Tetragonal MgCuCd2Se4 from first principles

MgCuCd2Se4 was derived from MgCuZn2Se4 (I-42m) by replacing Zn by Cd.

r2SCAN: meta-GGA DFT (our DFT code), gave the structure
HSE06: hybrid DFT (our DFT code), relaxed for itself
PBEsol: plane-wave DFT (our DFT code), relaxed for itself
MACE-MPA-0: machine-learned potential, relaxed for itself

Computing times, on virtual CPUs of a shared AMD EPYC server
Method | k-points | One run
r2SCAN (our DFT code) | 9×9×9 | 2.9 min on 1 CPU
r2SCAN (VASP) | 9×9×9 | not given
PBEsol (our DFT code) | 9×9×9 | 1.7 min on 1 CPU
HSE06 (our DFT code) | 7×7×7 | 74 s on 12 CPUs
HISS (our DFT code) | 7×7×7 | 79 s on 12 CPUs
MACE-MPA-0 | n/a | under 1 s on 1 CPU
PBEsol+DMFT (w2dynamics) | 6×6×6 | not given
One run is the wall time to compute the 8-atom cell from scratch, at fixed geometry with those k-points, plus any analysis of its bands, orbitals and charges, which differs between methods. DMFT's k-points and times are for primitive cells, which can have fewer atoms, and one run covers its bands and all the iterations of its loop.

HSE06 tends to make a metal's bands too wide and its moments too large, so a GGA is often nearer to measurement. The density of states is a broadened average over interpolated bands, and can be 20% or more from the value at the Fermi level itself.

The crystal is tetragonal (I-42m). Its primitive cell in fractional coordinates:
a, b, c = 7.227, 7.227, 7.227 Å; α, β, γ = 131.47°, 131.47°, 71.07°
Mg 0.5 0.5 0
Cu 0 0 0
Cd 0.25 0.75 0.5
Cd 0.75 0.25 0.5
Se 0.8768 0.3518 0
Se 0.6482 0.6482 0.525
Se 0.3518 0.8768 0
Se 0.1232 0.1232 0.475

Property | r2SCAN | HSE06 | PBEsol | MACE-MPA-0
Formation energy (eV/atom) | −0.718 | −0.679 | −0.546 | −0.626
Volume per atom (Å³) | 25.94 | 26.12 | 25.38 | 27.45
Bulk modulus (GPa) | n/a | n/a | 55 | 41
Density of states within 0.4 eV of E_F (states/eV per atom) | 0.61 | 0.44 | 0.58 | n/a
Shear modulus (GPa) | n/a | n/a | 11 | 14
Debye temperature from elasticity (K) | n/a | n/a | 169 | 190

It has no band gap in r2SCAN, and the states at the Fermi level are mainly Se p and Cu d. It has none in HSE06 or HISS either. Dynamical mean-field theory (PBEsol+DMFT in w2dynamics; U = 9.4 eV and J = 0.98 eV on Cu d; a static U of 3 eV on Se p) describes the paramagnet at 600 K. Such results depend on U and J, and some true Mott insulators stay metals. The paramagnet is a Fermi liquid. It has a mass enhancement of 1.0 and no large unscreened d moment.

At 0 K, r2SCAN finds no imaginary vibration at the zone centre.